Relaxed structures: InAlO3

In InAlO3, one Al atom in 8 was replaced by Ti, Zn or Pb. All runs used one cell of 40 atoms, in which the atoms and the lattice relaxed.

Ti substituting for Al in InAlO3 (R32), 1 in 8, spin-polarized, relaxed in PBE (VASP):
{"group": "R3", "cell": {"a": 10.545, "c": 13.829}, "sites": [["Al", "3a", 0, 0, 0.6054], ["Al", "9b", 0.0033, 0.5012, 0.6016], ["Al", "9b", 0.1668, 0.8324, 0.7299], ["In", "3a", 0, 0, 0.1079], ["In", "3a", 0, 0, 0.8934], ["In", "9b", 0.1671, 0.3345, 0.225], ["In", "9b", 0.1684, 0.3379, 0.4417], ["O", "9b", 0.0004, 0.3305, 0.0004], ["O", "9b", 0.0027, 0.8363, 0.6674], ["O", "9b", 0.0046, 0.1385, 0.5031], ["O", "9b", 0.0318, 0.6977, 0.8324], ["O", "9b", 0.034, 0.1987, 0.8336], ["O", "9b", 0.1647, 0.6675, 0.6662], ["O", "9b", 0.1659, 0.6719, 0.9985], ["O", "9b", 0.1666, 0.4681, 0.8337], ["Ti", "3a", 0, 0, 0.3929]]}

Zn substituting for Al in InAlO3 (R32), 1 in 8, spin-polarized, relaxed in PBE (VASP):
{"group": "R3", "cell": {"a": 10.517, "c": 13.862}, "sites": [["Al", "3a", 0, 0, 0.6029], ["Al", "9b", 0.004, 0.5026, 0.6022], ["Al", "9b", 0.1665, 0.3334, 0.7303], ["In", "3a", 0, 0, 0.1055], ["In", "3a", 0, 0, 0.8905], ["In", "9b", 0.0015, 0.5026, 0.8924], ["In", "9b", 0.0021, 0.5006, 0.1066], ["O", "9b", 0.0017, 0.6351, 0.498], ["O", "9b", 0.0025, 0.1398, 0.508], ["O", "9b", 0.0025, 0.3385, 0.6685], ["O", "9b", 0.0046, 0.8382, 0.6682], ["O", "9b", 0.0307, 0.1989, 0.8335], ["O", "9b", 0.1538, 0.6686, 0.9975], ["O", "9b", 0.1673, 0.6691, 0.6655], ["O", "9b", 0.168, 0.4692, 0.8343], ["Zn", "3a", 0, 0, 0.3862]]}

Pb substituting for Al in InAlO3 (R32), 1 in 8, spin-polarized, relaxed in PBE (VASP):
{"group": "R3", "cell": {"a": 10.622, "c": 13.927}, "sites": [["Al", "3a", 0, 0, 0.606], ["Al", "9b", 0.0095, 0.5053, 0.6005], ["Al", "9b", 0.1663, 0.8323, 0.7293], ["In", "3a", 0, 0, 0.1062], ["In", "3a", 0, 0, 0.8921], ["In", "9b", 0.166, 0.8294, 0.223], ["In", "9b", 0.1699, 0.3413, 0.4406], ["O", "9b", 0.0012, 0.6342, 0.4963], ["O", "9b", 0.0032, 0.3301, 0.0034], ["O", "9b", 0.0045, 0.8401, 0.669], ["O", "9b", 0.0093, 0.1463, 0.509], ["O", "9b", 0.0339, 0.1988, 0.8344], ["O", "9b", 0.1316, 0.6678, 0.9971], ["O", "9b", 0.167, 0.1618, 0.9986], ["O", "9b", 0.169, 0.4713, 0.8383], ["Pb", "3a", 0, 0, 0.3767]]}
